Relaxed structures: TiO2

Superlattices of TiO2 and ZrO2 were built with (001) interfaces. Each has n planes of Ti and then n of Zr, and n was varied. Each stands free: its atoms and lattice relaxed, so the two kinds of layer share one in-plane lattice. The two pure crystals are given unstrained, in the same structure.

TiO2 (I41/amd), relaxed in HSE06 (VASP):
{"group": "I4_1/amd", "origin": 2, "cell": {"a": 3.762, "c": 9.601}, "sites": [["O", "8e", 0, 0.25, 0.1688], ["Ti", "4b", 0, 0.25, 0.375]]}

TiO2 (I41/amd), relaxed in WC (GPAW):
{"group": "I4_1/amd", "origin": 2, "cell": {"a": 3.78, "c": 9.569}, "sites": [["O", "8e", 0, 0.25, 0.1674], ["Ti", "4b", 0, 0.25, 0.375]]}

TiO2 (I41/amd), relaxed in SCAN+rVV10 (VASP):
{"group": "I4_1/amd", "origin": 2, "cell": {"a": 3.783, "c": 9.51}, "sites": [["O", "8e", 0, 0.25, 0.0834], ["Ti", "4a", 0, 0.25, 0.875]]}

ZrTiO4 (I-4m2), 1 + 1 superlattice, relaxed in HSE06 (VASP):
{"group": "I-4m2", "cell": {"a": 3.882, "c": 10.168}, "sites": [["O", "4e", 0, 0, 0.3072], ["O", "4f", 0, 0.5, 0.0367], ["Ti", "2b", 0, 0, 0.5], ["Zr", "2c", 0, 0.5, 0.25]]}

ZrTiO4 (I-4m2), 1 + 1 superlattice, relaxed in PBEsol (VASP):
{"group": "I-4m2", "cell": {"a": 3.887, "c": 10.145}, "sites": [["O", "4e", 0, 0, 0.3063], ["O", "4f", 0, 0.5, 0.0361], ["Ti", "2b", 0, 0, 0.5], ["Zr", "2c", 0, 0.5, 0.25]]}

ZrTiO4 (I-4m2), 1 + 1 superlattice, relaxed in r2SCAN (VASP):
{"group": "I-4m2", "cell": {"a": 3.9, "c": 10.184}, "sites": [["O", "4e", 0, 0, 0.3064], ["O", "4f", 0, 0.5, 0.0361], ["Ti", "2b", 0, 0, 0.5], ["Zr", "2c", 0, 0.5, 0.25]]}

ZrTiO4 (I-4m2), 1 + 1 superlattice, relaxed in WC (GPAW):
{"group": "I-4m2", "cell": {"a": 3.884, "c": 10.126}, "sites": [["O", "4e", 0, 0, 0.3055], ["O", "4f", 0, 0.5, 0.0364], ["Ti", "2b", 0, 0, 0.5], ["Zr", "2c", 0, 0.5, 0.25]]}

ZrTiO4 (I-4m2), 1 + 1 superlattice, relaxed in SCAN+rVV10 (VASP):
{"group": "I-4m2", "cell": {"a": 3.892, "c": 10.144}, "sites": [["O", "4e", 0, 0, 0.3062], ["O", "4f", 0, 0.5, 0.0357], ["Ti", "2b", 0, 0, 0.5], ["Zr", "2c", 0, 0.5, 0.25]]}

ZrTiO4 (I-4m2), 1 + 1 superlattice, relaxed in PBEsol+U (SIESTA):
{"group": "I-4m2", "cell": {"a": 3.911, "c": 10.176}, "sites": [["O", "4e", 0, 0, 0.3054], ["O", "4f", 0, 0.5, 0.037], ["Ti", "2b", 0, 0, 0.5], ["Zr", "2c", 0, 0.5, 0.25]]}

ZrTiO4 (Pmma), 2 + 2 superlattice, relaxed in HSE06 (VASP):
{"group": "Pmma", "cell": {"a": 3.891, "b": 3.873, "c": 10.174}, "sites": [["O", "2e", 0.25, 0, 0.0778], ["O", "2e", 0.25, 0, 0.6503], ["O", "2f", 0.25, 0.5, 0.4223], ["O", "2f", 0.25, 0.5, 0.806], ["Ti", "2f", 0.25, 0.5, 0.6119], ["Zr", "2e", 0.25, 0, 0.8633]]}

ZrTiO4 (Pmma), 2 + 2 superlattice, relaxed in PBEsol (VASP):
{"group": "Pmma", "cell": {"a": 3.893, "b": 3.879, "c": 10.147}, "sites": [["O", "2e", 0.25, 0, 0.0781], ["O", "2e", 0.25, 0, 0.6493], ["O", "2f", 0.25, 0.5, 0.4208], ["O", "2f", 0.25, 0.5, 0.8068], ["Ti", "2f", 0.25, 0.5, 0.6118], ["Zr", "2e", 0.25, 0, 0.8632]]}

ZrTiO4 (Pmma), 2 + 2 superlattice, relaxed in r2SCAN (VASP):
{"group": "Pmma", "cell": {"a": 3.906, "b": 3.892, "c": 10.191}, "sites": [["O", "2e", 0.25, 0, 0.0783], ["O", "2e", 0.25, 0, 0.6496], ["O", "2f", 0.25, 0.5, 0.4213], ["O", "2f", 0.25, 0.5, 0.8067], ["Ti", "2f", 0.25, 0.5, 0.6119], ["Zr", "2e", 0.25, 0, 0.8632]]}

ZrTiO4 (Pmma), 2 + 2 superlattice, relaxed in WC (GPAW):
{"group": "Pmma", "cell": {"a": 3.891, "b": 3.877, "c": 10.127}, "sites": [["O", "2e", 0.25, 0, 0.0784], ["O", "2e", 0.25, 0, 0.6504], ["O", "2f", 0.25, 0.5, 0.4205], ["O", "2f", 0.25, 0.5, 0.8083], ["Ti", "2f", 0.25, 0.5, 0.6125], ["Zr", "2e", 0.25, 0, 0.8638]]}

ZrTiO4 (Pmma), 2 + 2 superlattice, relaxed in SCAN+rVV10 (VASP):
{"group": "Pmma", "cell": {"a": 3.893, "b": 3.881, "c": 10.168}, "sites": [["O", "2e", 0.25, 0, 0.0783], ["O", "2e", 0.25, 0, 0.6494], ["O", "2f", 0.25, 0.5, 0.4211], ["O", "2f", 0.25, 0.5, 0.8069], ["Ti", "2f", 0.25, 0.5, 0.6121], ["Zr", "2e", 0.25, 0, 0.8632]]}

ZrTiO4 (Pmma), 2 + 2 superlattice, relaxed in PBEsol+U (SIESTA):
{"group": "Pmma", "cell": {"a": 3.914, "b": 3.905, "c": 10.185}, "sites": [["O", "2e", 0.25, 0, 0.0781], ["O", "2e", 0.25, 0, 0.6517], ["O", "2f", 0.25, 0.5, 0.4209], ["O", "2f", 0.25, 0.5, 0.8087], ["Ti", "2f", 0.25, 0.5, 0.6133], ["Zr", "2e", 0.25, 0, 0.8642]]}

ZrO2 (I41/amd), relaxed in WC (GPAW):
{"group": "I4_1/amd", "origin": 2, "cell": {"a": 3.991, "c": 10.625}, "sites": [["O", "8e", 0, 0.25, 0.0765], ["Zr", "4a", 0, 0.25, 0.875]]}

ZrO2 (I41/amd), relaxed in SCAN+rVV10 (VASP):
{"group": "I4_1/amd", "origin": 2, "cell": {"a": 4.006, "c": 10.678}, "sites": [["O", "8e", 0, 0.25, 0.1735], ["Zr", "4b", 0, 0.25, 0.375]]}

ZrO2 (I41/amd), relaxed in PBEsol+U (SIESTA):
{"group": "I4_1/amd", "origin": 2, "cell": {"a": 4.006, "c": 10.669}, "sites": [["O", "8e", 0, 0.25, 0.0763], ["Zr", "4a", 0, 0.25, 0.875]]}
